Relaxed structures: InScZnO4

One point defect at a time was put into InScZnO4: Zn vacancy; Sc-on-Zn antisite; F interstitial. The perfect cell has 28 atoms. Its lattice was held, and the atoms relaxed.

A neutral Sc-on-Zn antisite in InScZnO4 (R3m), 28-atom cell, relaxed in r2SCAN (VASP):
{"group": "R3m", "cell": {"a": 6.824, "c": 26.449}, "sites": [["In", "3a", 0, 0, 0.0022], ["In", "9b", 0.0028, 0.5014, 0.9994], ["O", "3a", 0, 0, 0.1315], ["O", "3a", 0, 0, 0.2922], ["O", "3a", 0, 0, 0.7061], ["O", "3a", 0, 0, 0.8703], ["O", "9b", 0.0032, 0.5016, 0.1316], ["O", "9b", 0.1673, 0.3346, 0.2105], ["O", "9b", 0.1676, 0.3352, 0.0382], ["O", "9b", 0.1677, 0.3354, 0.6266], ["Sc", "3a", 0, 0, 0.2129], ["Sc", "3a", 0, 0, 0.7829], ["Sc", "9b", 0.0018, 0.5009, 0.2153], ["Zn", "9b", 0.0016, 0.5008, 0.7791]]}

A neutral Sc-on-Zn antisite in InScZnO4 (R3m), 28-atom cell, relaxed in PBEsol (GPAW):
{"group": "R3m", "cell": {"a": 6.789, "c": 26.369}, "sites": [["In", "3a", 0, 0, 0.002], ["In", "9b", 0.0025, 0.5012, 0.9993], ["O", "3a", 0, 0, 0.1318], ["O", "3a", 0, 0, 0.292], ["O", "3a", 0, 0, 0.7063], ["O", "3a", 0, 0, 0.8702], ["O", "9b", 0.0027, 0.5014, 0.1318], ["O", "9b", 0.1673, 0.3347, 0.2107], ["O", "9b", 0.1676, 0.3352, 0.0382], ["O", "9b", 0.1677, 0.3353, 0.6263], ["Sc", "3a", 0, 0, 0.2128], ["Sc", "3a", 0, 0, 0.7832], ["Sc", "9b", 0.0017, 0.5008, 0.2151], ["Zn", "9b", 0.0016, 0.5008, 0.7791]]}

A neutral F interstitial in InScZnO4 (R3m), 28-atom cell, spin-polarized, relaxed in r2SCAN (VASP):
{"group": "R3m", "cell": {"a": 6.824, "c": 26.449}, "sites": [["F", "3a", 0, 0, 0.0805], ["In", "3a", 0, 0, 0.5039], ["In", "9b", 0.1672, 0.3345, 0.8338], ["O", "3a", 0, 0, 0.2041], ["O", "3a", 0, 0, 0.3777], ["O", "3a", 0, 0, 0.6246], ["O", "3a", 0, 0, 0.7912], ["O", "9b", 0.0132, 0.5066, 0.3673], ["O", "9b", 0.1685, 0.3369, 0.9639], ["O", "9b", 0.1711, 0.3423, 0.5394], ["O", "9b", 0.1754, 0.3509, 0.1286], ["Sc", "3a", 0, 0, 0.7123], ["Sc", "9b", 0.0086, 0.5043, 0.715], ["Zn", "3a", 0, 0, 0.2797], ["Zn", "9b", 0.1677, 0.3354, 0.6143]]}

A neutral F interstitial in InScZnO4 (R3m), 28-atom cell, spin-polarized, relaxed in PBEsol (GPAW):
{"group": "R3m", "cell": {"a": 6.789, "c": 26.369}, "sites": [["F", "3a", 0, 0, 0.5878], ["In", "3a", 0, 0, 0.011], ["In", "9b", 0.1672, 0.3344, 0.3409], ["O", "3a", 0, 0, 0.1325], ["O", "3a", 0, 0, 0.2983], ["O", "3a", 0, 0, 0.7115], ["O", "3a", 0, 0, 0.8855], ["O", "9b", 0.013, 0.5065, 0.8749], ["O", "9b", 0.1684, 0.3369, 0.4715], ["O", "9b", 0.171, 0.3419, 0.0466], ["O", "9b", 0.1753, 0.3505, 0.6356], ["Sc", "3a", 0, 0, 0.2195], ["Sc", "9b", 0.009, 0.5045, 0.2222], ["Zn", "3a", 0, 0, 0.7873], ["Zn", "9b", 0.1676, 0.3352, 0.1215]]}
